Relaxed structures: Hf2Mo3Si

One point defect at a time was put into Hf2Mo3Si: Mo vacancy; Si-on-Hf antisite. The perfect cell has 36 atoms. Its lattice was held, and the atoms relaxed.

Hf2Mo3Si (P63/mmc), relaxed in r2SCAN:
{"group": "P6_3/mmc", "cell": {"a": 5.26, "c": 8.596}, "sites": [["Hf", "4f", "1/3", "2/3", 0.5635], ["Mo", "6h", 0.1708, 0.3416, 0.25], ["Si", "2a", 0, 0, 0]]}

Hf2Mo3Si (P63/mmc), relaxed in PBEsol:
{"group": "P6_3/mmc", "cell": {"a": 5.219, "c": 8.546}, "sites": [["Hf", "4f", "1/3", "2/3", 0.5639], ["Mo", "6h", 0.1705, 0.3409, 0.25], ["Si", "2a", 0, 0, 0]]}

Hf2Mo3Si (P63/mmc), relaxed in r2SCAN+D3(BJ):
{"group": "P6_3/mmc", "cell": {"a": 5.237, "c": 8.558}, "sites": [["Hf", "4f", "1/3", "2/3", 0.5637], ["Mo", "6h", 0.1707, 0.3414, 0.25], ["Si", "2a", 0, 0, 0]]}

A neutral Mo vacancy in Hf2Mo3Si (P63/mmc), 36-atom cell, relaxed in r2SCAN:
{"group": "Amm2", "cell": {"a": 8.596, "b": 15.78, "c": 9.111}, "sites": [["Hf", "4c", 0.1861, 0, 0.3346], ["Hf", "4c", 0.3166, 0, 0.9999], ["Hf", "8f", 0.1868, 0.1657, 0.8324], ["Hf", "8f", 0.3115, 0.1703, 0.4995], ["Mo", "2a", 0, 0, 0.8401], ["Mo", "4d", 0, 0.0814, 0.0831], ["Mo", "4d", 0, 0.0855, 0.5802], ["Mo", "4d", 0, 0.1675, 0.3364], ["Mo", "4d", 0, 0.2477, 0.5805], ["Mo", "4e", 0.5, 0.0764, 0.2622], ["Mo", "4e", 0.5, 0.0843, 0.7373], ["Mo", "4e", 0.5, 0.1638, 0.9941], ["Mo", "4e", 0.5, 0.2482, 0.753], ["Si", "4c", 0.2474, 0, 0.6721], ["Si", "8f", 0.2522, 0.1653, 0.1673]]}

A neutral Mo vacancy in Hf2Mo3Si (P63/mmc), 36-atom cell, relaxed in PBEsol:
{"group": "Amm2", "cell": {"a": 8.546, "b": 15.658, "c": 9.04}, "sites": [["Hf", "4c", 0.1857, 0, 0.3347], ["Hf", "4c", 0.3171, 0, 0.9997], ["Hf", "8f", 0.1865, 0.1659, 0.8326], ["Hf", "8f", 0.3118, 0.1701, 0.4999], ["Mo", "2a", 0, 0, 0.8394], ["Mo", "4d", 0, 0.0815, 0.0827], ["Mo", "4d", 0, 0.0855, 0.5809], ["Mo", "4d", 0, 0.1674, 0.3363], ["Mo", "4d", 0, 0.248, 0.5809], ["Mo", "4e", 0.5, 0.0766, 0.2633], ["Mo", "4e", 0.5, 0.0839, 0.7371], ["Mo", "4e", 0.5, 0.1637, 0.9945], ["Mo", "4e", 0.5, 0.2483, 0.7533], ["Si", "4c", 0.2485, 0, 0.6687], ["Si", "8f", 0.2526, 0.1652, 0.1675]]}

A neutral Mo vacancy in Hf2Mo3Si (P63/mmc), 36-atom cell, relaxed in r2SCAN+D3(BJ):
{"group": "Amm2", "cell": {"a": 8.558, "b": 15.71, "c": 9.07}, "sites": [["Hf", "4c", 0.1863, 0, 0.335], ["Hf", "4c", 0.317, 0, 0.9997], ["Hf", "8f", 0.1869, 0.1657, 0.8324], ["Hf", "8f", 0.3115, 0.1703, 0.4996], ["Mo", "2a", 0, 0, 0.84], ["Mo", "4d", 0, 0.0814, 0.0831], ["Mo", "4d", 0, 0.0855, 0.5802], ["Mo", "4d", 0, 0.1675, 0.3363], ["Mo", "4d", 0, 0.2478, 0.5806], ["Mo", "4e", 0.5, 0.0765, 0.2638], ["Mo", "4e", 0.5, 0.0841, 0.7359], ["Mo", "4e", 0.5, 0.1637, 0.9943], ["Mo", "4e", 0.5, 0.2481, 0.7531], ["Si", "4c", 0.2475, 0, 0.6708], ["Si", "8f", 0.2525, 0.1651, 0.1675]]}

A neutral Si-on-Hf antisite in Hf2Mo3Si (P63/mmc), 36-atom cell, relaxed in r2SCAN:
{"group": "P31m", "cell": {"a": 9.111, "c": 8.596}, "sites": [["Hf", "1a", 0, 0, 0.4343], ["Hf", "2b", "1/3", "2/3", 0.0642], ["Hf", "2b", "1/3", "2/3", 0.4359], ["Hf", "3c", 0, 0.3241, 0.9385], ["Hf", "3c", 0, 0.3313, 0.5635], ["Mo", "3c", 0, 0.4938, 0.2521], ["Mo", "3c", 0, 0.8359, 0.7526], ["Mo", "6d", 0.1623, 0.3305, 0.2456], ["Mo", "6d", 0.1713, 0.6662, 0.7496], ["Si", "1a", 0, 0, 0.0812], ["Si", "3c", 0, 0.6475, 0.9989], ["Si", "3c", 0, 0.6708, 0.4987]]}

A neutral Si-on-Hf antisite in Hf2Mo3Si (P63/mmc), 36-atom cell, relaxed in PBEsol:
{"group": "P31m", "cell": {"a": 9.04, "c": 8.546}, "sites": [["Hf", "1a", 0, 0, 0.434], ["Hf", "2b", "1/3", "2/3", 0.0643], ["Hf", "2b", "1/3", "2/3", 0.4357], ["Hf", "3c", 0, 0.3247, 0.9383], ["Hf", "3c", 0, 0.3318, 0.5638], ["Mo", "3c", 0, 0.4942, 0.252], ["Mo", "3c", 0, 0.8359, 0.753], ["Mo", "6d", 0.1625, 0.3303, 0.2459], ["Mo", "6d", 0.1709, 0.666, 0.7496], ["Si", "1a", 0, 0, 0.0777], ["Si", "3c", 0, 0.6494, 0.9991], ["Si", "3c", 0, 0.6705, 0.499]]}

A neutral Si-on-Hf antisite in Hf2Mo3Si (P63/mmc), 36-atom cell, relaxed in r2SCAN+D3(BJ):
{"group": "P31m", "cell": {"a": 9.07, "c": 8.558}, "sites": [["Hf", "1a", 0, 0, 0.4342], ["Hf", "2b", "1/3", "2/3", 0.0642], ["Hf", "2b", "1/3", "2/3", 0.4359], ["Hf", "3c", 0, 0.3241, 0.9386], ["Hf", "3c", 0, 0.3312, 0.5636], ["Mo", "3c", 0, 0.494, 0.2522], ["Mo", "3c", 0, 0.8359, 0.753], ["Mo", "6d", 0.1622, 0.3304, 0.2456], ["Mo", "6d", 0.1712, 0.6662, 0.7496], ["Si", "1a", 0, 0, 0.0793], ["Si", "3c", 0, 0.6479, 0.9989], ["Si", "3c", 0, 0.6707, 0.4987]]}
